Relaxed structures: Ti4CN

In Ti4CN, every Ti atom was replaced by Zr or Hf. Each began in the structure of Ti4CN, and the atoms and the lattice relaxed within its symmetry.

Ti4CN (P2/c), relaxed in PBE (VASP):
{"group": "P2/c", "cell": {"a": 5.351, "b": 5.94, "c": 5.348, "beta": 112.66}, "sites": [["C", "2f", 0.5, 0.374, 0.25], ["N", "2e", 0, 0.1245, 0.25], ["Ti", "4g", 0.2321, 0.124, 0.0178], ["Ti", "4g", 0.2653, 0.3739, 0.4842]]}

Hf4CN (P2/c), held on the lattice of Ti4CN, relaxed in PBE (VASP):
{"group": "P2/c", "cell": {"a": 5.351, "b": 5.94, "c": 5.348, "beta": 112.66}, "sites": [["C", "2f", 0.5, 0.3743, 0.25], ["Hf", "4g", 0.2415, 0.124, 0.0077], ["Hf", "4g", 0.2562, 0.3739, 0.4924], ["N", "2e", 0, 0.1244, 0.25]]}
